Relaxed structures: Cd8Se5Te3

In Cd8Se5Te3, one Se atom in 10 (site 1 of 5) was replaced by P, Cl or Sb. All runs used one cell of 32 atoms, in which the atoms and the lattice relaxed.

Cd8Se5Te3 (Pm), relaxed in HSE06:
{"group": "Pm", "cell": {"a": 7.274, "b": 4.454, "c": 15.438, "beta": 90.0}, "sites": [["Cd", "1a", 0.0109, 0, 0.6581], ["Cd", "1a", 0.0111, 0, 0.1624], ["Cd", "1a", 0.4827, 0, 0.3358], ["Cd", "1a", 0.4832, 0, 0.8227], ["Cd", "1b", 0.0093, 0.5, 0.4235], ["Cd", "1b", 0.5089, 0.5, 0.5804], ["Cd", "1b", 0.5099, 0.5, 0.093], ["Cd", "1b", 0.9847, 0.5, 0.9242], ["Se", "1a", 0.379, 0, 0.6571], ["Se", "1a", 0.3791, 0, 0.1694], ["Se", "1b", 0.3761, 0.5, 0.4185], ["Se", "1b", 0.8779, 0.5, 0.0883], ["Se", "1b", 0.8785, 0.5, 0.5839], ["Te", "1a", 0.8703, 0, 0.8284], ["Te", "1a", 0.8733, 0, 0.3336], ["Te", "1b", 0.3718, 0.5, 0.9207]]}

P substituting for Se (site 1 of 5) in Cd8Se5Te3 (Pm), 1 in 10, relaxed in r2SCAN:
32
Lattice="-7.2677 4.3774 0.0046 7.2677 4.3774 -0.0046 0.0097 -4.3774 -15.515" pbc="T T T"
Cd 0.164 2.189 -14.51
Cd 0.149 -2.189 -14.391
Te -2.672 -2.189 -14.34
Te -2.684 2.189 -14.301
Cd -3.511 -0.017 -12.765
Te 0.937 0.022 -12.836
Cd 3.757 0.017 -12.77
Te 0.937 4.355 -12.836
Se -2.752 -0.003 -10.215
Cd -0.084 -0.003 -10.206
Se 4.516 0.003 -10.219
Cd -0.084 4.38 -10.206
Se -6.377 2.189 -9.029
Cd -3.699 2.189 -8.998
Se 0.892 2.189 -9.039
Cd 3.574 2.189 -8.987
Cd -0.096 2.189 -6.582
Cd -0.043 6.566 -6.552
Se -2.745 2.189 -6.507
Se 4.559 2.189 -6.51
Cd -3.5 4.387 -5.171
Cd 3.768 4.368 -5.175
Te 0.927 0.021 -5.126
Te 0.927 4.356 -5.126
Se -2.729 4.362 -2.63
Se 4.539 4.393 -2.634
Cd -0.05 -0.131 -2.438
Cd -0.05 4.508 -2.438
Cd -3.857 2.189 -1.485
Cd 3.555 2.189 -1.475
Se 0.886 2.189 -1.39
P 0.902 6.566 -1.351

P substituting for Se (site 1 of 5) in Cd8Se5Te3 (Pm), 1 in 10, relaxed in PBEsol:
32
Lattice="-7.2003 4.3386 0.0027 7.2003 4.3386 -0.0027 0.0056 -4.3386 -15.3499" pbc="T T T"
Cd 0.152 2.169 -14.351
Te -2.646 -2.169 -14.191
Cd 0.148 -2.169 -14.237
Te -2.661 2.169 -14.151
Te 0.926 0.025 -12.706
Te 0.926 4.314 -12.706
Cd -3.484 -0.018 -12.635
Cd 3.717 0.018 -12.638
Se -2.729 -0.003 -10.109
Cd -0.085 -0.004 -10.102
Se 4.472 0.003 -10.112
Cd -0.085 4.342 -10.102
Se -6.32 2.169 -8.935
Cd -3.666 2.169 -8.905
Se 0.882 2.169 -8.946
Cd 3.539 2.169 -8.891
Cd -0.097 2.169 -6.512
Cd -0.042 6.508 -6.477
Se -2.723 2.169 -6.434
Se 4.516 2.169 -6.436
Te 0.916 0.023 -5.068
Cd -3.473 4.349 -5.114
Te 0.916 4.316 -5.068
Cd 3.727 4.328 -5.116
Se -2.703 4.321 -2.596
Se 4.497 4.356 -2.599
Cd -0.05 -0.129 -2.411
Cd -0.05 4.467 -2.411
Cd -3.819 2.169 -1.461
Cd 3.521 2.169 -1.456
Se 0.875 2.169 -1.383
P 0.893 6.508 -1.339

P substituting for Se (site 1 of 5) in Cd8Se5Te3 (Pm), 1 in 10, relaxed in HSE06:
32
Lattice="-7.2724 4.3932 0.0062 7.2724 4.3932 -0.0062 0.0133 -4.3932 -15.5202" pbc="T T T"
Cd 0.157 2.197 -14.521
Cd 0.145 -2.197 -14.397
Te -2.676 -2.197 -14.329
Te -2.687 2.197 -14.294
Te 0.936 0.024 -12.852
Te 0.936 4.369 -12.852
Cd -3.519 -0.015 -12.765
Cd 3.754 0.015 -12.771
Se -2.752 -0.002 -10.214
Cd -0.079 -0.001 -10.217
Se 4.52 0.002 -10.22
Cd -0.079 4.395 -10.217
Se -6.381 2.197 -9.039
Cd -3.695 2.197 -8.994
Se 0.892 2.197 -9.046
Cd 3.581 2.197 -8.988
Cd -0.088 2.197 -6.581
Cd -0.042 6.59 -6.559
Se -2.741 2.197 -6.5
Se 4.562 2.197 -6.506
Cd -3.499 4.402 -5.167
Cd 3.774 4.384 -5.174
Te 0.931 0.017 -5.138
Te 0.931 4.376 -5.138
Se -2.729 4.381 -2.623
Se 4.543 4.406 -2.629
Cd -0.042 -0.125 -2.444
Cd -0.042 4.518 -2.444
Cd -3.852 2.197 -1.48
Cd 3.561 2.197 -1.472
Se 0.889 2.197 -1.391
P 0.904 6.59 -1.36

Cl substituting for Se (site 1 of 5) in Cd8Se5Te3 (Pm), 1 in 10, relaxed in r2SCAN:
32
Lattice="-7.3191 4.4808 -0.0028 7.3191 4.4808 0.0028 -0.0059 -4.4808 -15.4011" pbc="T T T"
Cd 0.016 -2.24 -14.226
Te -2.714 2.24 -14.184
Te -2.795 -2.24 -14.137
Cd 0.078 2.24 -14.099
Te 0.965 -0.033 -12.777
Te 0.965 4.514 -12.777
Cd -3.525 0.03 -12.624
Cd 3.794 -0.03 -12.622
Se -2.755 0.005 -10.093
Cd -0.077 0.004 -10.12
Se 4.564 -0.005 -10.09
Cd -0.077 4.476 -10.12
Se -6.409 2.24 -9.026
Se 0.906 2.24 -9.009
Cd 3.595 2.24 -8.952
Cd -3.717 2.24 -8.929
Cd -0.103 6.721 -6.575
Cd -0.047 2.24 -6.53
Se -2.719 2.24 -6.437
Se 4.56 2.24 -6.445
Te 0.944 -0.029 -5.16
Cd -3.52 4.475 -5.207
Te 0.944 4.51 -5.16
Cd 3.799 4.486 -5.204
Cd -0.148 0.125 -2.582
Cd -0.148 4.355 -2.582
Se -2.807 4.493 -2.61
Se 4.512 4.468 -2.607
Cd -3.624 2.24 -1.436
Cd 3.575 2.24 -1.43
Se 0.893 2.24 -1.335
Cl 0.88 6.721 -1.333

Cl substituting for Se (site 1 of 5) in Cd8Se5Te3 (Pm), 1 in 10, relaxed in PBEsol:
32
Lattice="-7.2477 4.4384 -0.0036 7.2477 4.4384 0.0036 -0.0076 -4.4384 -15.251" pbc="T T T"
Cd 0.008 -2.219 -14.089
Te -2.775 -2.219 -13.991
Te -2.684 2.219 -14.042
Cd 0.087 2.219 -13.977
Te 0.956 -0.035 -12.656
Te 0.956 4.473 -12.656
Cd -3.491 0.034 -12.5
Cd 3.756 -0.034 -12.496
Se -2.731 0.005 -9.991
Cd -0.078 0.007 -10.03
Se 4.516 -0.005 -9.987
Cd -0.078 4.431 -10.03
Se -6.349 2.219 -8.949
Se 0.894 2.219 -8.923
Cd 3.557 2.219 -8.863
Cd -3.684 2.219 -8.84
Cd -0.044 2.219 -6.461
Cd -0.103 6.658 -6.516
Se -2.692 2.219 -6.372
Se 4.512 2.219 -6.38
Cd -3.487 4.432 -5.151
Te 0.936 -0.032 -5.113
Cd 3.761 4.445 -5.148
Te 0.936 4.471 -5.113
Cd -0.145 0.12 -2.558
Cd -0.145 4.318 -2.558
Se 4.465 4.425 -2.576
Se -2.782 4.452 -2.58
Cd -3.589 2.219 -1.414
Cd 3.54 2.219 -1.405
Se 0.884 2.219 -1.322
Cl 0.87 6.658 -1.329

Cl substituting for Se (site 1 of 5) in Cd8Se5Te3 (Pm), 1 in 10, relaxed in HSE06:
32
Lattice="-7.3308 4.4879 -0.0005 7.3308 4.4879 0.0005 -0.0011 -4.4879 -15.4509" pbc="T T T"
Cd 0.026 -2.244 -14.27
Te -2.788 -2.244 -14.18
Te -2.726 2.244 -14.221
Cd 0.064 2.244 -14.12
Te 0.967 -0.034 -12.815
Te 0.967 4.522 -12.815
Cd -3.531 0.024 -12.671
Cd 3.8 -0.024 -12.67
Cd -0.073 0.001 -10.154
Cd -0.073 4.487 -10.154
Se -2.758 0.004 -10.136
Se 4.573 -0.004 -10.135
Se -6.42 2.244 -9.04
Cd -3.717 2.244 -8.962
Se 0.908 2.244 -9.037
Cd 3.607 2.244 -8.984
Cd -0.05 2.244 -6.554
Cd -0.102 6.732 -6.583
Se -2.727 2.244 -6.463
Se 4.568 2.244 -6.472
Te 0.947 -0.024 -5.177
Cd -3.525 4.483 -5.224
Te 0.947 4.512 -5.177
Cd 3.806 4.493 -5.224
Cd -0.147 0.142 -2.602
Cd -0.147 4.346 -2.602
Se -2.805 4.499 -2.624
Se 4.526 4.476 -2.623
Cd -3.608 2.244 -1.438
Cd 3.599 2.244 -1.438
Se 0.902 2.244 -1.335
Cl 0.873 6.732 -1.315

Sb substituting for Se (site 1 of 5) in Cd8Se5Te3 (Pm), 1 in 10, relaxed in r2SCAN:
32
Lattice="-7.3222 4.416 0.0034 7.3222 4.416 -0.0034 0.0072 -4.416 -15.5786" pbc="T T T"
Cd 0.185 -2.208 -14.407
Te -2.637 -2.208 -14.343
Te -2.776 2.208 -14.321
Cd 0.057 2.208 -14.302
Cd -3.546 -0.035 -12.803
Te 0.951 -0.013 -12.825
Cd 3.776 0.035 -12.806
Te 0.951 4.429 -12.825
Se -2.78 -0.003 -10.24
Cd -0.104 -0.025 -10.213
Se 4.542 0.003 -10.244
Cd -0.104 4.441 -10.213
Se 0.892 2.208 -9.118
Se -6.432 2.208 -9.037
Cd -3.744 2.208 -9.049
Cd 3.584 2.208 -9.037
Cd -0.117 2.208 -6.678
Se -2.772 2.208 -6.55
Cd -0.074 6.624 -6.566
Se 4.578 2.208 -6.549
Te 0.934 0.042 -5.231
Cd -3.543 4.422 -5.244
Te 0.934 4.374 -5.231
Cd 3.779 4.41 -5.247
Se -2.752 4.419 -2.696
Se 4.57 4.413 -2.699
Cd -0.088 0.024 -2.594
Cd -0.088 4.392 -2.594
Cd -3.651 2.208 -1.458
Cd 3.635 2.208 -1.467
Se 0.93 2.208 -1.371
Sb 0.924 6.624 -1.3

Sb substituting for Se (site 1 of 5) in Cd8Se5Te3 (Pm), 1 in 10, relaxed in PBEsol:
32
Lattice="-7.2562 4.3707 0.0032 7.2562 4.3707 -0.0032 0.0068 -4.3707 -15.4341" pbc="T T T"
Cd 0.182 -2.185 -14.276
Te -2.613 -2.185 -14.214
Te -2.751 2.185 -14.188
Cd 0.053 2.185 -14.165
Cd -3.517 -0.036 -12.687
Te 0.943 -0.014 -12.707
Cd 3.739 0.036 -12.69
Te 0.943 4.384 -12.707
Se 4.501 0.003 -10.153
Se -2.755 -0.003 -10.15
Cd -0.104 -0.028 -10.121
Cd -0.104 4.399 -10.121
Cd -3.711 2.185 -8.966
Se 0.886 2.185 -9.04
Cd 3.553 2.185 -8.954
Se -6.374 2.185 -8.949
Cd -0.114 2.185 -6.622
Se -2.746 2.185 -6.49
Se 4.538 2.185 -6.488
Cd -0.071 6.556 -6.498
Te 0.926 0.046 -5.177
Te 0.926 4.325 -5.177
Cd -3.514 4.377 -5.193
Cd 3.742 4.365 -5.196
Se -2.727 4.372 -2.669
Se 4.529 4.37 -2.672
Cd -0.087 0.025 -2.569
Cd -0.087 4.345 -2.569
Cd 3.604 2.185 -1.451
Cd -3.619 2.185 -1.442
Se 0.925 2.185 -1.358
Sb 0.914 6.556 -1.286

Sb substituting for Se (site 1 of 5) in Cd8Se5Te3 (Pm), 1 in 10, relaxed in HSE06:
32
Lattice="-7.3532 4.4089 0.0009 7.3532 4.4089 -0.0009 0.002 -4.4089 -15.6094" pbc="T T T"
Te -2.639 -2.204 -14.364
Cd 0.175 -2.204 -14.408
Te -2.805 2.204 -14.348
Cd 0.021 2.204 -14.328
Te 0.957 0.001 -12.854
Te 0.957 4.408 -12.854
Cd -3.57 -0.039 -12.832
Cd 3.783 0.039 -12.833
Se -2.789 -0.003 -10.269
Se 4.564 0.003 -10.27
Cd -0.106 -0.02 -10.244
Cd -0.106 4.428 -10.244
Se -6.459 2.204 -9.065
Cd -3.761 2.204 -9.071
Se 0.895 2.204 -9.123
Cd 3.598 2.204 -9.059
Cd -0.12 2.204 -6.681
Se -2.782 2.204 -6.568
Se 4.596 2.204 -6.565
Cd -0.081 6.613 -6.593
Cd -3.564 4.415 -5.259
Cd 3.789 4.403 -5.26
Te 0.938 0.034 -5.236
Te 0.938 4.375 -5.236
Se -2.767 4.417 -2.709
Se 4.586 4.401 -2.71
Cd -0.11 0.027 -2.612
Cd -0.11 4.382 -2.612
Cd 3.652 2.204 -1.457
Cd -3.644 2.204 -1.446
Se 0.93 2.204 -1.359
Sb 0.965 6.613 -1.282
